Computed properties of MgNbNi2 (P4/mmm)

This crystal was modelled from MgTaPt2 (P4/mmm) by replacing Ta by Nb, then replacing Pt by Ni.

How was it computed?
r2SCAN: meta-GGA DFT (our DFT code), gave the structure
HSE06: hybrid DFT (our DFT code), relaxed for itself
PBEsol: plane-wave DFT (our DFT code), relaxed for itself
PET-OMat-S: machine-learned potential, relaxed for itself

Computing times, on virtual CPUs of a shared AMD EPYC server
Method | k-points | One run
r2SCAN (our DFT code) | 12×12×5 | 23 s on 1 CPU
r2SCAN (VASP) | 12×12×5 | not given
PBEsol (our DFT code) | 12×12×5 | 34 s on 1 CPU
r2SCAN+SOC (VASP) | 12×12×5 | not given
r2SCAN (our DFT code, second run) | 12×12×5 | 18 s on 1 CPU
r2SCAN-L (VASP) | 12×12×5 | not given
HSE06 (our DFT code) | 10×10×4 | 49 s on 2 CPUs
HSEsol (our DFT code) | 10×10×4 | 42 s on 2 CPUs
RPA@PBEsol (VASP) | n/a | not given
PET-OMat-S | n/a | under 1 s on 1 CPU
One run is the wall time to compute the 4-atom cell from scratch, at fixed geometry with those k-points, plus any analysis of its bands, orbitals and charges, which differs between methods. The RPA's time for a cell covers about twenty starts of its program, on the primitive cell and several k-meshes, which count as one run.

The properties listed below are for a state with no moment on Ni. HSE06 tends to make a metal's bands too wide and its moments too large, so a GGA is often nearer to measurement. The density of states is a broadened average over interpolated bands, and can be 20% or more from the value at the Fermi level itself.

Where are the atoms?
The crystal is tetragonal, P4/mmm (No. 123), with a = 2.814 Å, c = 7.004 Å. Its sites are Mg 1a (0, 0, 0); Nb 1b (0, 0, 1/2); Ni 2h (1/2, 1/2, 0.248).

What does the calculation predict?
Formation energy (eV/atom): r2SCAN gives −0.127, HSE06 gives −0.119, PBEsol gives −0.158, PET-OMat-S gives −0.146
Volume per atom (Å³): r2SCAN gives 13.87, HSE06 gives 13.73, PBEsol gives 13.71, PET-OMat-S gives 14.17
Bulk modulus (GPa): HSE06 gives 135, PBEsol gives 132, PET-OMat-S gives 116
Density of states at E_F (states/eV per atom): r2SCAN gives 0.59, HSE06 gives 0.42, PBEsol gives 0.61
Shear modulus (GPa): HSE06 gives 60, PBEsol gives 59, PET-OMat-S gives 48
Debye temperature from elasticity (K): HSE06 gives 403, PBEsol gives 402, PET-OMat-S gives 364
Highest phonon at Γ (cm⁻¹): r2SCAN gives 291, HSE06 gives 288, PBEsol gives 288, PET-OMat-S gives 285

It has no band gap in r2SCAN, and the states at the Fermi level are mainly Ni d and Nb d. It has none in HSE06 or HSEsol either.

What is known of its stability?
At 0 K, r2SCAN finds no imaginary vibration at the zone centre. The RPA's numerical error is about 5 meV per atom in a crystal with a clear gap and 15 in one without (40 in a magnetic metal), or at times three times that, so it doesn't resolve smaller differences. Its formation energies count from magnetic elements whose own energies can be 0.1 to 0.2 eV per atom off. In RPA@PBEsol (VASP), at the r2SCAN geometry and so with some strain energy, this crystal's formation energy from the elements is −0.145 eV/atom.